Relaxed structures: GeO2

Biaxial strain was applied to GeO2 in the (001) plane. Positive strain is tensile. The atoms and the rest of the lattice relaxed, so that the only stress is the imposed one.

GeO2 (P42/mnm), +0.75% biaxial strain in the (001) plane, relaxed in PBE (VASP):
{"group": "P4_2/mnm", "cell": {"a": 4.52, "c": 2.895}, "sites": [["Ge", "2a", 0, 0, 0], ["O", "4f", 0.1923, 0.8077, 0.5]]}

GeO2 (P42/mnm), +1.5% biaxial strain in the (001) plane, relaxed in PBE (VASP):
{"group": "P4_2/mnm", "cell": {"a": 4.553, "c": 2.883}, "sites": [["Ge", "2a", 0, 0, 0], ["O", "4f", 0.1915, 0.8085, 0.5]]}

GeO2 (P42/mnm), +2.25% biaxial strain in the (001) plane, relaxed in PBE (VASP):
{"group": "P4_2/mnm", "cell": {"a": 4.587, "c": 2.872}, "sites": [["Ge", "2a", 0, 0, 0], ["O", "4f", 0.1907, 0.8093, 0.5]]}

GeO2 (P42/mnm), +2.25% biaxial strain in the (001) plane, other dimensions held, relaxed in PBE (VASP):
{"group": "P4_2/mnm", "cell": {"a": 4.587, "c": 2.908}, "sites": [["Ge", "2a", 0, 0, 0], ["O", "4f", 0.1905, 0.8095, 0.5]]}
